Relaxed structures: Sb4Se3Te3

In Sb4Se3Te3, a fraction x of the Sb atoms was replaced by Bi. Every composition used one cell of 10 atoms with 4 of these sites, and the atoms and the lattice relaxed.

BiSb3Se3Te3 (Cm), relaxed in r2SCAN+D3(BJ) (VASP):
{"group": "Cm", "cell": {"a": 20.167, "b": 4.186, "c": 7.249, "beta": 96.63}, "sites": [["Bi", "2a", 0.4025, 0.5, 0.2897], ["Sb", "2a", 0.0923, 0.5, 0.184], ["Sb", "2a", 0.1013, 0, 0.7093], ["Sb", "2a", 0.4044, 0, 0.8173], ["Se", "2a", 0.0008, 0, 0.9995], ["Se", "2a", 0.1737, 0.5, 0.8933], ["Se", "2a", 0.3239, 0, 0.0972], ["Te", "2a", 0.0022, 0.5, 0.5038], ["Te", "2a", 0.1794, 0, 0.3839], ["Te", "2a", 0.3193, 0.5, 0.6219]]}

BiSb3Se3Te3 (Cm), relaxed in PBE+D3(BJ) (VASP):
{"group": "Cm", "cell": {"a": 19.511, "b": 4.182, "c": 7.245, "beta": 96.89}, "sites": [["Bi", "2a", 0.3985, 0.5, 0.2877], ["Sb", "2a", 0.0953, 0.5, 0.1844], ["Sb", "2a", 0.1034, 0, 0.7118], ["Sb", "2a", 0.4033, 0, 0.8163], ["Se", "2a", 0.0011, 0, 0.9979], ["Se", "2a", 0.1801, 0.5, 0.8971], ["Se", "2a", 0.3169, 0, 0.0944], ["Te", "2a", 0.0023, 0.5, 0.5046], ["Te", "2a", 0.1854, 0, 0.386], ["Te", "2a", 0.3137, 0.5, 0.6199]]}

Bi2Sb2Se3Te3 (C2/m), relaxed in r2SCAN+D3(BJ) (VASP):
{"group": "C2/m", "cell": {"a": 20.149, "b": 4.22, "c": 7.31, "beta": 96.81}, "sites": [["Bi", "4i", 0.1002, 0, 0.7125], ["Sb", "4i", 0.0945, 0.5, 0.1845], ["Se", "2a", 0, 0, 0], ["Se", "4i", 0.1757, 0.5, 0.9056], ["Te", "2d", 0, 0.5, 0.5], ["Te", "4i", 0.1805, 0, 0.3784]]}

Bi3SbSe3Te3 (Cm), relaxed in r2SCAN+D3(BJ) (VASP):
{"group": "Cm", "cell": {"a": 20.306, "b": 4.245, "c": 7.354, "beta": 96.71}, "sites": [["Bi", "2a", 0.0979, 0, 0.7114], ["Bi", "2a", 0.3975, 0.5, 0.2906], ["Bi", "2a", 0.4076, 0, 0.815], ["Sb", "2a", 0.0977, 0.5, 0.1832], ["Se", "2a", 0.002, 0, 0.0006], ["Se", "2a", 0.1746, 0.5, 0.9028], ["Se", "2a", 0.3237, 0, 0.1053], ["Te", "2a", 0.0009, 0.5, 0.4974], ["Te", "2a", 0.18, 0, 0.3785], ["Te", "2a", 0.3182, 0.5, 0.6151]]}

Bi3SbSe3Te3 (Cm), relaxed in PBE+D3(BJ) (VASP):
{"group": "Cm", "cell": {"a": 19.65, "b": 4.241, "c": 7.347, "beta": 96.97}, "sites": [["Bi", "2a", 0.1019, 0, 0.7129], ["Bi", "2a", 0.3953, 0.5, 0.2882], ["Bi", "2a", 0.4048, 0, 0.8146], ["Sb", "2a", 0.0987, 0.5, 0.1841], ["Se", "2a", 0.0021, 0, 0.0028], ["Se", "2a", 0.1814, 0.5, 0.9053], ["Se", "2a", 0.317, 0, 0.1019], ["Te", "2a", 0.001, 0.5, 0.4965], ["Te", "2a", 0.1855, 0, 0.3807], ["Te", "2a", 0.3121, 0.5, 0.6129]]}

Bi4Se3Te3 (C2/m), relaxed in r2SCAN+D3(BJ) (VASP):
{"group": "C2/m", "cell": {"a": 20.432, "b": 4.269, "c": 7.396, "beta": 96.5}, "sites": [["Bi", "4i", 0.0952, 0.5, 0.1839], ["Bi", "4i", 0.1003, 0, 0.7081], ["Se", "2a", 0, 0, 0], ["Se", "4i", 0.175, 0.5, 0.8911], ["Te", "2d", 0, 0.5, 0.5], ["Te", "4i", 0.1811, 0, 0.3847]]}

Bi4Se3Te3 (C2/m), relaxed in PBE+D3(BJ) (VASP):
{"group": "C2/m", "cell": {"a": 19.776, "b": 4.266, "c": 7.391, "beta": 96.82}, "sites": [["Bi", "4i", 0.0974, 0.5, 0.1843], ["Bi", "4i", 0.1033, 0, 0.7103], ["Se", "2a", 0, 0, 0], ["Se", "4i", 0.182, 0.5, 0.8946], ["Te", "2d", 0, 0.5, 0.5], ["Te", "4i", 0.187, 0, 0.3871]]}
